Relaxed structures: KBiF6

One point defect at a time was put into KBiF6: K vacancy; Bi vacancy. The perfect cell has 32 atoms. Its lattice was held, and the atoms relaxed.

KBiF6 (Ia-3), relaxed in PBE (GPAW):
{"group": "Ia-3", "cell": {"a": 10.637}, "sites": [["Bi", "8a", 0, 0, 0], ["F", "48e", 0.0608, 0.1134, 0.6411], ["K", "8b", 0.25, 0.25, 0.25]]}

A neutral K vacancy in KBiF6 (Ia-3), 32-atom cell, spin-polarized, relaxed in PBE (GPAW):
{"group": "R-3", "cell": {"a": 15.042, "c": 9.212}, "sites": [["Bi", "3a", 0, 0, 0], ["Bi", "9e", 0, 0.5, 0], ["F", "18f", 0.0129, 0.7347, 0.3133], ["F", "18f", 0.0355, 0.4915, 0.7891], ["F", "18f", 0.0496, 0.1939, 0.3905], ["F", "18f", 0.0499, 0.1268, 0.874], ["K", "9d", 0, 0.5, 0.5]]}

A neutral Bi vacancy in KBiF6 (Ia-3), 32-atom cell, spin-polarized, relaxed in PBE (GPAW):
{"group": "R-3", "cell": {"a": 15.042, "c": 9.212}, "sites": [["Bi", "9e", 0, 0.5, 0], ["F", "18f", 0.0077, 0.4734, 0.7864], ["F", "18f", 0.0133, 0.8792, 0.0333], ["F", "18f", 0.0158, 0.7343, 0.2947], ["F", "18f", 0.0511, 0.1858, 0.3608], ["K", "3b", 0, 0, 0.5], ["K", "9d", 0, 0.5, 0.5]]}
